Magnetic moments of Dy2Ni2Si (Fdd2)

The starting structure is that of Ca2Pd2Ge (Fdd2), with Ca replaced by Dy, Pd replaced by Ni, and Ge replaced by Si.

VASP relaxed the atoms and the lattice in PBE, with PBE PAW potentials (Si, Ni_pv, Dy_3), a 520 eV cutoff, Gaussian smearing of 0.1 eV and 6×6×6 k-points along the computed cell's own vectors. The spins are collinear and spin–orbit coupling is left out, so no moment has an orbital part. An atom's moment is the part within a sphere round it, so the atoms' moments needn't add up to the cell's.

Computing times, on virtual CPUs of a shared Intel Xeon server
Method | k-points | Work | Runs | Total CPU time
PBE (VASP) | 6×6×6 | 1 cell of 10 atoms, relaxed | 6 | 3.6 h
A total includes any relaxation, mostly from another method's geometry, and further runs for band edges, spin states, other properties or references, whose cells and meshes can differ.

The 4f electrons of Dy are frozen in the core, as in Dy³⁺, so no computed moment includes theirs. By Hund's rules the free ion has 10 μB, from spin and orbit together, and a crystal's field can lower that. The PBE formation energy is against the pure elements, each relaxed by the same method, and has no fitted corrections. In a test on known compounds, such values lay typically 0.05 eV per atom from measured enthalpies, and over 0.18 in one case of ten. It doesn't show whether the crystal is stable against other compounds.

Property | Method and value
Net spin moment of the 10-atom cell, without the 4f electrons of Dy | PBE gives 0.00 μB
Formation energy | PBE gives −0.651 eV/atom
Volume | PBE gives 17.89 Å³ per atom

In PBE the state given has no atom with a moment of 0.1 μB or more, and no gap or one of under 0.1 eV. Its spins started with sizes of 1.5 μB on Ni. The crystal was first relaxed from a start with parallel spins, and two other patterns of signs were then tried at that geometry. Both ended with much the same moments as the first. An order that wasn't tried may lie lower. The relaxation kept the symmetry of the atoms and their starting spins. Any distortions of under 0.02 Å were then averaged out.

The crystal is orthorhombic (Fdd2). Its 10-atom cell in extended XYZ format, in Å:
10
Lattice="0 0 5.3395 -4.5674 0 -2.6698 0 -7.337 -2.6698" pbc="T T T"
Si -2.284 -3.669 -2.1
Si 0 0 1.904
Ni -3.043 -1.803 -0.819
Ni -1.525 -5.534 -0.819
Ni -3.808 -5.472 -2.154
Ni -0.759 -1.865 3.185
Dy -3.045 -0.723 1.867
Dy -1.522 -6.614 1.867
Dy -3.806 -4.392 0.532
Dy -0.761 -2.946 0.532

Spin moments in μB, without the 4f electrons of Dy, in the same order of atoms:
PBE: 0.00 0.00 0.00 0.00 0.00 0.00 0.00 0.00 0.00 0.00